Relaxed structures: Ti2NbGe6

Films of Ti2NbGe6 with (001) faces were cut to different thicknesses. Each has the bulk's composition, and bare surfaces. Indices refer to the conventional cell of the ordered crystal (C222). On the hexagonal axes of the simpler crystal in which Ti and Nb aren't told apart, (001) is of the type {0001}. The in-plane lattice was held at the bulk's, and all atoms relaxed.

Ti2NbGe6 (C222), relaxed in r2SCAN:
{"group": "C222", "cell": {"a": 4.938, "b": 8.539, "c": 6.784}, "sites": [["Ge", "4g", 0, 0.3333, 0], ["Ge", "8l", 0.2447, 0.4169, 0.3352], ["Nb", "2a", 0, 0, 0], ["Ti", "4k", 0.25, 0.25, 0.6673]]}

Ti2NbGe6 (C222), relaxed in PBEsol:
{"group": "C222", "cell": {"a": 4.901, "b": 8.475, "c": 6.757}, "sites": [["Ge", "4g", 0, 0.333, 0], ["Ge", "8l", 0.2459, 0.4165, 0.3354], ["Nb", "2a", 0, 0, 0], ["Ti", "4k", 0.25, 0.25, 0.6673]]}

Ti2NbGe6 (C222), relaxed in r2SCAN+D3(BJ):
{"group": "C222", "cell": {"a": 4.906, "b": 8.481, "c": 6.751}, "sites": [["Ge", "4g", 0, 0.3334, 0], ["Ge", "8l", 0.2447, 0.4168, 0.3354], ["Nb", "2a", 0, 0, 0], ["Ti", "4k", 0.25, 0.25, 0.6673]]}

The (001) surface of Ti2NbGe6 (C222), 6.7 Å film, relaxed in r2SCAN:
9
Lattice="4.9318 0.0004 0 -2.4598 4.2746 0 0 0 17.5241" pbc="T T F"
Ge 1.214 0.608 6.393
Ge 1.258 3.667 6.393
Ti -1.23 2.137 6.605
Nb 0 0 8.762
Ge 2.439 1.442 8.762
Ge 0.033 2.833 8.762
Ti 2.466 0 10.919
Ge -0.079 1.355 11.131
Ge 2.551 2.92 11.131

The (001) surface of Ti2NbGe6 (C222), 6.7 Å film, relaxed in PBEsol:
9
Lattice="4.895 0.0003 0 -2.4416 4.2426 0 0 0 17.5241" pbc="T T F"
Ge 1.211 0.651 6.42
Ge 1.243 3.592 6.42
Ti -1.221 2.121 6.601
Nb 0 0 8.762
Ge 2.429 1.426 8.762
Ge 0.025 2.817 8.762
Ti 2.447 0 10.924
Ge -0.04 1.374 11.104
Ge 2.493 2.869 11.104

The (001) surface of Ti2NbGe6 (C222), 6.7 Å film, relaxed in r2SCAN+D3(BJ):
9
Lattice="4.8992 0.0006 0 -2.4434 4.2464 0 0 0 17.5241" pbc="T T F"
Ge 1.207 0.617 6.398
Ge 1.249 3.63 6.398
Ti -1.222 2.123 6.601
Nb 0 0 8.762
Ge 2.425 1.432 8.762
Ge 0.031 2.815 8.762
Ti 2.45 0 10.923
Ge -0.067 1.354 11.126
Ge 2.523 2.893 11.126

The (001) surface of Ti2NbGe6 (C222), 13.5 Å film, relaxed in r2SCAN:
18
Lattice="4.9318 0.0004 0 -2.4598 4.2746 0 0 0 24.2689" pbc="T T F"
Ge 1.173 0.589 6.376
Ge 1.299 3.686 6.376
Ti -1.23 2.137 6.541
Ge 2.438 1.423 8.687
Ge 0.034 2.852 8.687
Nb 0 0 8.796
Ti 2.466 0 10.975
Ge 0.009 1.459 11.025
Ge 2.463 2.816 11.025
Ge 1.26 0.736 13.244
Ge 1.212 3.539 13.244
Ti -1.23 2.137 13.294
Nb 0 0 15.473
Ge 2.455 1.452 15.582
Ge 0.017 2.823 15.582
Ti 2.466 0 17.728
Ge -0.074 1.31 17.893
Ge 2.546 2.965 17.893

The (001) surface of Ti2NbGe6 (C222), 13.5 Å film, relaxed in PBEsol:
18
Lattice="4.895 0.0003 0 -2.4416 4.2426 0 0 0 24.2689" pbc="T T F"
Ge 1.172 0.632 6.416
Ge 1.281 3.611 6.416
Ti -1.221 2.121 6.549
Ge 2.431 1.415 8.711
Ge 0.022 2.828 8.711
Nb 0 0 8.8
Ti 2.447 0 10.982
Ge 0.006 1.443 11.03
Ge 2.448 2.8 11.03
Ge 1.248 0.725 13.239
Ge 1.205 3.518 13.239
Ti -1.221 2.121 13.287
Nb 0 0 15.469
Ge 2.44 1.43 15.558
Ge 0.013 2.813 15.558
Ti 2.447 0 17.719
Ge -0.037 1.331 17.853
Ge 2.491 2.912 17.853

The (001) surface of Ti2NbGe6 (C222), 13.5 Å film, relaxed in r2SCAN+D3(BJ):
18
Lattice="4.8992 0.0006 0 -2.4434 4.2464 0 0 0 24.2689" pbc="T T F"
Ge 1.169 0.602 6.399
Ge 1.287 3.645 6.399
Ti -1.222 2.123 6.55
Ge 2.425 1.417 8.705
Ge 0.031 2.83 8.705
Nb 0 0 8.804
Ti 2.45 0 10.981
Ge 0.01 1.449 11.031
Ge 2.446 2.798 11.031
Ge 1.251 0.732 13.238
Ge 1.205 3.515 13.238
Ti -1.222 2.123 13.288
Nb 0 0 15.465
Ge 2.438 1.439 15.564
Ge 0.018 2.808 15.564
Ti 2.45 0 17.719
Ge -0.061 1.313 17.87
Ge 2.517 2.934 17.87

The (001) surface of Ti2NbGe6 (C222), 20.2 Å film, relaxed in r2SCAN:
27
Lattice="4.9318 0.0004 0 -2.4598 4.2746 0 0 0 31.0138" pbc="T T F"
Ge 1.174 0.587 6.36
Ge 1.298 3.688 6.36
Ti -1.23 2.137 6.531
Ge 2.439 1.419 8.673
Ge 0.033 2.856 8.673
Nb 0 0 8.779
Ti 2.466 0 10.959
Ge 0.009 1.465 11.005
Ge 2.463 2.81 11.005
Ge 1.241 0.735 13.231
Ge 1.231 3.54 13.231
Ti -1.23 2.137 13.255
Nb 0 0 15.507
Ge 2.467 1.426 15.507
Ge 0.005 2.849 15.507
Ti 2.466 0 17.759
Ge 0.018 1.442 17.782
Ge 2.454 2.833 17.782
Ge 1.265 0.739 20.009
Ge 1.207 3.536 20.009
Ti -1.23 2.137 20.055
Nb 0 0 22.235
Ge 2.459 1.453 22.341
Ge 0.013 2.822 22.341
Ti 2.466 0 24.483
Ge -0.077 1.31 24.654
Ge 2.549 2.965 24.654

The (001) surface of Ti2NbGe6 (C222), 20.2 Å film, relaxed in PBEsol:
27
Lattice="4.895 0.0003 0 -2.4416 4.2426 0 0 0 31.0138" pbc="T T F"
Ge 1.173 0.631 6.411
Ge 1.28 3.612 6.411
Ti -1.221 2.121 6.548
Ge 2.432 1.412 8.707
Ge 0.022 2.831 8.707
Nb 0 0 8.794
Ti 2.447 0 10.978
Ge 0.006 1.446 11.023
Ge 2.447 2.797 11.023
Ge 1.234 0.723 13.24
Ge 1.219 3.52 13.24
Ti -1.221 2.121 13.262
Nb 0 0 15.507
Ge 2.45 1.414 15.507
Ge 0.003 2.829 15.507
Ti 2.447 0 17.751
Ge 0.011 1.43 17.774
Ge 2.443 2.813 17.774
Ge 1.25 0.727 19.991
Ti -1.221 2.121 20.036
Ge 1.203 3.516 19.991
Nb 0 0 22.219
Ge 2.443 1.431 22.306
Ge 0.011 2.812 22.306
Ti 2.447 0 24.466
Ge -0.039 1.332 24.603
Ge 2.492 2.911 24.603

The (001) surface of Ti2NbGe6 (C222), 20.2 Å film, relaxed in r2SCAN+D3(BJ):
27
Lattice="4.8992 0.0006 0 -2.4434 4.2464 0 0 0 31.0138" pbc="T T F"
Ge 1.17 0.6 6.396
Ge 1.285 3.647 6.396
Ti -1.222 2.123 6.554
Ge 2.426 1.414 8.706
Ge 0.03 2.833 8.706
Nb 0 0 8.802
Ti 2.45 0 10.981
Ge 0.011 1.453 11.027
Ge 2.444 2.794 11.027
Ge 1.235 0.73 13.241
Ge 1.221 3.517 13.241
Ti -1.222 2.123 13.265
Nb 0 0 15.507
Ge 2.45 1.417 15.507
Ge 0.006 2.83 15.507
Ti 2.45 0 17.749
Ge 0.017 1.434 17.772
Ge 2.439 2.813 17.772
Ge 1.254 0.735 19.987
Ti -1.222 2.123 20.033
Ge 1.202 3.512 19.987
Nb 0 0 22.212
Ge 2.441 1.439 22.308
Ge 0.015 2.808 22.308
Ti 2.45 0 24.459
Ge -0.064 1.314 24.617
Ge 2.52 2.933 24.617
